Relaxed structures: CoVO4

Biaxial strain was applied to CoVO4 in the (100) plane. Positive strain is tensile. Indices refer to the conventional cell of the ordered crystal (Cmmm). On the tetragonal axes of the simpler crystal in which V and Co aren't told apart, (100) is of the type {110}. The atoms and the rest of the lattice relaxed, so that the only stress is the imposed one.

CoVO4 (Cmmm), -1% biaxial strain in the (100) plane, relaxed in PBE (VASP):
{"group": "Cmmm", "cell": {"a": 6.256, "b": 6.259, "c": 2.81}, "sites": [["Co", "2c", 0, 0.5, 0.5], ["O", "4h", 0.2003, 0, 0.5], ["O", "4i", 0, 0.3032, 0], ["V", "2a", 0, 0, 0]]}

CoVO4 (Cmmm), +1% biaxial strain in the (100) plane, relaxed in PBE (VASP):
{"group": "Cmmm", "cell": {"a": 6.21, "b": 6.382, "c": 2.867}, "sites": [["Co", "2c", 0, 0.5, 0.5], ["O", "4g", 0.1954, 0.5, 0], ["O", "4j", 0, 0.1976, 0.5], ["V", "2a", 0, 0, 0]]}

CoVO4 (Cmmm), +2% biaxial strain in the (100) plane, relaxed in PBE (VASP):
{"group": "Cmmm", "cell": {"a": 6.187, "b": 6.445, "c": 2.895}, "sites": [["Co", "2c", 0, 0.5, 0.5], ["O", "4g", 0.1947, 0.5, 0], ["O", "4j", 0, 0.1961, 0.5], ["V", "2a", 0, 0, 0]]}

CoVO4 (Cmmm), +2% biaxial strain in the (100) plane, other dimensions held, relaxed in PBE (VASP):
{"group": "Cmmm", "cell": {"a": 6.233, "b": 6.445, "c": 2.895}, "sites": [["Co", "2c", 0, 0.5, 0.5], ["O", "4g", 0.1949, 0.5, 0], ["O", "4j", 0, 0.196, 0.5], ["V", "2a", 0, 0, 0]]}
